Relaxed structures: ZrO2

A uniaxial stress strained ZrO2 along [001]. Positive strain is tensile. The atoms and the rest of the lattice relaxed, so that the only stress is the imposed one.

ZrO2 (P42/nmc), -2.4% uniaxial strain along [001], relaxed in PBEsol (VASP):
{"group": "P4_2/nmc", "origin": 2, "cell": {"a": 3.597, "c": 5.052}, "sites": [["O", "4d", 0.25, 0.25, 0.4598], ["Zr", "2b", 0.25, 0.75, 0.75]]}

ZrO2 (P42/nmc), -1.2% uniaxial strain along [001], relaxed in PBEsol (VASP):
{"group": "P4_2/nmc", "origin": 2, "cell": {"a": 3.592, "c": 5.114}, "sites": [["O", "4d", 0.25, 0.25, 0.456], ["Zr", "2b", 0.25, 0.75, 0.75]]}

ZrO2 (P42/nmc), +1.2% uniaxial strain along [001], relaxed in PBEsol (VASP):
{"group": "P4_2/nmc", "origin": 2, "cell": {"a": 3.582, "c": 5.238}, "sites": [["O", "4d", 0.25, 0.25, 0.4488], ["Zr", "2b", 0.25, 0.75, 0.75]]}

ZrO2 (P42/nmc), +2.4% uniaxial strain along [001], relaxed in PBEsol (VASP):
{"group": "P4_2/nmc", "origin": 2, "cell": {"a": 3.578, "c": 5.3}, "sites": [["O", "4d", 0.25, 0.25, 0.4455], ["Zr", "2b", 0.25, 0.75, 0.75]]}

ZrO2 (P42/nmc), +2.4% uniaxial strain along [001], other dimensions held, relaxed in PBEsol (VASP):
{"group": "P4_2/nmc", "origin": 2, "cell": {"a": 3.587, "c": 5.3}, "sites": [["O", "4d", 0.25, 0.25, 0.4448], ["Zr", "2b", 0.25, 0.75, 0.75]]}
